Relaxed structures: In2Ga2N3As

One point defect at a time was put into In2Ga2N3As: N vacancy (next to 1 Ga and 3 In); N vacancy (next to 1 Ga). The perfect cell has 32 atoms. Its lattice was held, and the atoms relaxed.

A neutral N vacancy (next to 1 Ga and 3 In) in In2Ga2N3As (R3m), 32-atom cell, relaxed in r2SCAN:
{"group": "R3m", "cell": {"a": 7.113, "c": 35.218}, "sites": [["As", "3a", 0, 0, 0.1861], ["As", "9b", 0.0016, 0.5008, 0.1868], ["Ga", "3a", 0, 0, 0.0034], ["Ga", "3a", 0, 0, 0.4874], ["Ga", "9b", 0.0017, 0.5009, 0.4879], ["Ga", "9b", 0.1679, 0.3357, 0.3355], ["In", "3a", 0, 0, 0.261], ["In", "3a", 0, 0, 0.7461], ["In", "9b", 0.0005, 0.5003, 0.7461], ["In", "9b", 0.1738, 0.3475, 0.5958], ["N", "3a", 0, 0, 0.4329], ["N", "3a", 0, 0, 0.6845], ["N", "9b", 0.0002, 0.5001, 0.4334], ["N", "9b", 0.0016, 0.5008, 0.6841], ["N", "9b", 0.1673, 0.3346, 0.2807]]}

A neutral N vacancy (next to 1 Ga and 3 In) in In2Ga2N3As (R3m), 32-atom cell, relaxed in PBEsol:
{"group": "R3m", "cell": {"a": 7.081, "c": 35.306}, "sites": [["As", "3a", 0, 0, 0.8136], ["As", "9b", 0.1679, 0.3358, 0.146], ["Ga", "3a", 0, 0, 0.513], ["Ga", "3a", 0, 0, 0.9967], ["Ga", "9b", 0.0021, 0.501, 0.9978], ["Ga", "9b", 0.1679, 0.3358, 0.8456], ["In", "3a", 0, 0, 0.2543], ["In", "3a", 0, 0, 0.7389], ["In", "9b", 0.0161, 0.508, 0.7372], ["In", "9b", 0.1671, 0.3341, 0.5875], ["N", "3a", 0, 0, 0.3155], ["N", "3a", 0, 0, 0.5674], ["N", "9b", 0.0013, 0.5007, 0.0526], ["N", "9b", 0.1668, 0.3337, 0.9], ["N", "9b", 0.1673, 0.3347, 0.6493]]}

A neutral N vacancy (next to 1 Ga) in In2Ga2N3As (R3m), 32-atom cell, relaxed in r2SCAN:
{"group": "R3m", "cell": {"a": 7.113, "c": 35.218}, "sites": [["As", "3a", 0, 0, 0.6869], ["As", "9b", 0.0165, 0.5083, 0.6847], ["Ga", "3a", 0, 0, 0.5036], ["Ga", "3a", 0, 0, 0.9756], ["Ga", "9b", 0.0026, 0.5013, 0.9884], ["Ga", "9b", 0.167, 0.3339, 0.8367], ["In", "3a", 0, 0, 0.2465], ["In", "3a", 0, 0, 0.7618], ["In", "9b", 0.0009, 0.5005, 0.761], ["In", "9b", 0.1693, 0.3386, 0.5812], ["N", "3a", 0, 0, 0.1849], ["N", "3a", 0, 0, 0.448], ["N", "9b", 0.1668, 0.3336, 0.2673], ["N", "9b", 0.1669, 0.3338, 0.7815], ["N", "9b", 0.1676, 0.3352, 0.519]]}

A neutral N vacancy (next to 1 Ga) in In2Ga2N3As (R3m), 32-atom cell, relaxed in PBEsol:
{"group": "R3m", "cell": {"a": 7.081, "c": 35.306}, "sites": [["As", "3a", 0, 0, 0.3128], ["As", "9b", 0.1778, 0.3556, 0.6484], ["Ga", "3a", 0, 0, 0.0267], ["Ga", "3a", 0, 0, 0.4962], ["Ga", "9b", 0.0006, 0.5003, 0.4965], ["Ga", "9b", 0.1689, 0.3379, 0.3451], ["In", "3a", 0, 0, 0.2382], ["In", "3a", 0, 0, 0.7536], ["In", "9b", 0.0056, 0.5028, 0.7522], ["In", "9b", 0.1671, 0.3341, 0.5723], ["N", "3a", 0, 0, 0.5518], ["N", "3a", 0, 0, 0.815], ["N", "9b", 0, 0.5, 0.066], ["N", "9b", 0.0004, 0.5002, 0.5516], ["N", "9b", 0.0018, 0.5009, 0.8142]]}
